Crystal record: MgTiCuGa (Pmmm)

MgTiCuGa was derived from MgTiZnGa (Pmmm) by replacing Zn by Cu.

How was it computed?
PBEsol: plane-wave DFT (VASP), gave the structure
HSE06: hybrid DFT (VASP), at the PBEsol geometry
PET-OMat-S: machine-learned potential, relaxed for itself
rMS-RPBEl: meta-GGA DFT (VASP), relaxed for itself

Computing times, on virtual CPUs of a shared Intel Xeon server
Method | k-points | One run
PBEsol (VASP) | 10×10×9 | 1.9 min on 1 CPU
r2SCAN (VASP) | 10×10×9 | 3.8 min on 2 CPUs
rMS-RPBEl (VASP) | 10×10×9 | 5.6 min on 2 CPUs
HSE06 (VASP) | 10×10×8 | 19 min on 16 CPUs
RPA@r2SCAN (VASP) | n/a | 1.7 h on 16 CPUs
PET-OMat-S | n/a | under 1 s on 1 CPU
One run is the wall time to compute the 4-atom cell from scratch, at fixed geometry with those k-points, plus any analysis of its bands, orbitals and charges, which differs between methods. HSE06 (VASP) takes its exact exchange from every second k-point along each axis. The RPA's time for a cell covers about twenty starts of its program, on the primitive cell and several k-meshes, which count as one run.

A machine-learned potential finds that this structure, once disturbed, distorts and gains at least 8 meV per atom. HSE06 tends to make a metal's bands too wide and its moments too large, so a GGA is often nearer to measurement. rMS-RPBEl is a regularised meta-GGA “made simple”, meant for molecules on metals. The density of states is a broadened average over interpolated bands, and can be 20% or more from the value at the Fermi level itself.

Where are the atoms?
data_MgTiCuGa
_symmetry_space_group_name_H-M 'Pmmm'
_symmetry_Int_Tables_number 47
_cell_length_a 3.429
_cell_length_b 4.111
_cell_length_c 4.331
_cell_angle_alpha 90
_cell_angle_beta 90
_cell_angle_gamma 90
loop_
_atom_site_label
_atom_site_fract_x
_atom_site_fract_y
_atom_site_fract_z
Mg1 0 0 0
Ti1 0 0.5 0.5
Cu1 0.5 0.5 0
Ga1 0.5 0 0.5

What does the calculation predict?
Property | PBEsol | HSE06 | PET-OMat-S | rMS-RPBEl
Formation energy (eV/atom) | −0.212 | n/a | −0.200 | −0.221
Volume per atom (Å³) | 15.26 | n/a | 15.76 | 15.81
Bulk modulus (GPa) | 102 | n/a | 89 | n/a
Density of states at E_F (states/eV per atom) | 0.59 | 0.31 | n/a | 0.55
Shear modulus (GPa) | 44 | n/a | 46 | n/a
Debye temperature from elasticity (K) | 375 | n/a | 386 | n/a

It has no band gap in PBEsol, and the states at the Fermi level are mainly Ti d. It has none in HSE06 either.

What is known of its stability?
At 0 K, PBEsol finds no imaginary vibration at the zone centre, though PET-OMat-S finds it unstable, with imaginary vibration in a supercell of 32 atoms (down to 57i cm⁻¹). The RPA's numerical error is about 5 meV per atom in a crystal with a clear gap and 15 in one without, or at times three times that, so it doesn't resolve smaller differences. In RPA@r2SCAN (VASP), at the PBEsol geometry and so with some strain energy, this crystal's formation energy from the elements is −0.221 eV/atom.